Trigonal BaAu from first principles

BaAu was derived from BaIr (R-3m) by replacing Ir by Au.

The geometry is from r2SCAN (our DFT code, 500 eV cutoff) under symmetry constraints. Values from the hybrid HSE06 (our DFT code) follow a separate relaxation.

Computing times, on virtual CPUs of a shared AMD EPYC server
Method | k-points | One run
r2SCAN (our DFT code) | 10×10×10 | 80 s on 1 CPU
LAK (VASP) | 10×10×10 | not given
HSE06 (our DFT code) | 8×8×8 | 46 s on 8 CPUs
One run is the wall time to compute the 4-atom cell from scratch, at fixed geometry with those k-points, plus any analysis of its bands, orbitals and charges, which differs between methods.

The cell's proportions changed by 24% as it relaxed. The plasma energy is the unscreened one, from the bands' slopes on the Fermi surface, which was sampled on a fine grid of its own, and not on the k-mesh. It is not the plasmon's energy, which is shifted by transitions between bands. Among metals that have been measured, Drude fits to optical data mostly come within 10% of such values for simple and noble metals. They are up to about 40% lower for transition metals and their compounds, and lower still for strongly correlated ones. The mean over directions is a root mean square. Spin-orbit coupling can matter with Au: in tests on metals with 5d elements, it lowered the plasma energy by 5% typically and 17% at most. The resistivity is only the part that phonons cause in a perfect, ordered crystal, by the Boltzmann equation with harmonic phonons and no thermal expansion. In tests, half of 74 compounds measured 1.1 to 2 times r2SCAN's value, or 1.2 to 2.1 times PBEsol's, in part from their defects. A quarter measured more, carbides often several times as much, and a few about a third less than was computed. Spin-orbit coupling is left out, and can matter with Au: in tests with Ta, W, Re, Ir and Pt, leaving it out put the resistivity 4 to 36% low. The mean over directions is the inverse of the mean conductivity, and is near a polycrystal's value. HSE06 tends to make a metal's bands too wide and its moments too large, so a GGA is often nearer to measurement.

{"space_group": "R-3m (No. 166, hexagonal axes)", "abc_angstrom": [4.877, 4.877, 24.207], "angles": [90, 90, 120], "sites": [["Ba", "6c", 0, 0, 0.0804], ["Au", "6c", 0, 0, 0.3328]]}

At 0 K, r2SCAN finds no imaginary vibration in a supercell of 108 atoms.

Property | Method and value
Formation energy (eV/atom) | r2SCAN gives −0.680, HSE06 gives −0.623
Volume per atom (Å³) | r2SCAN gives 41.55, HSE06 gives 41.88
Resistivity from phonons at 300 K (mean over directions), in μΩ cm | r2SCAN gives 31.9
Drude plasma energy (mean over directions), in eV | r2SCAN gives 2.82

It has no band gap in r2SCAN. It has none in HSE06 either. With a finer grid through the Fermi surface, r2SCAN gives a Drude plasma energy (mean over directions) of 2.76 eV. LDA in the program GPAW disagrees on the volume per atom, giving 37.69 Å³.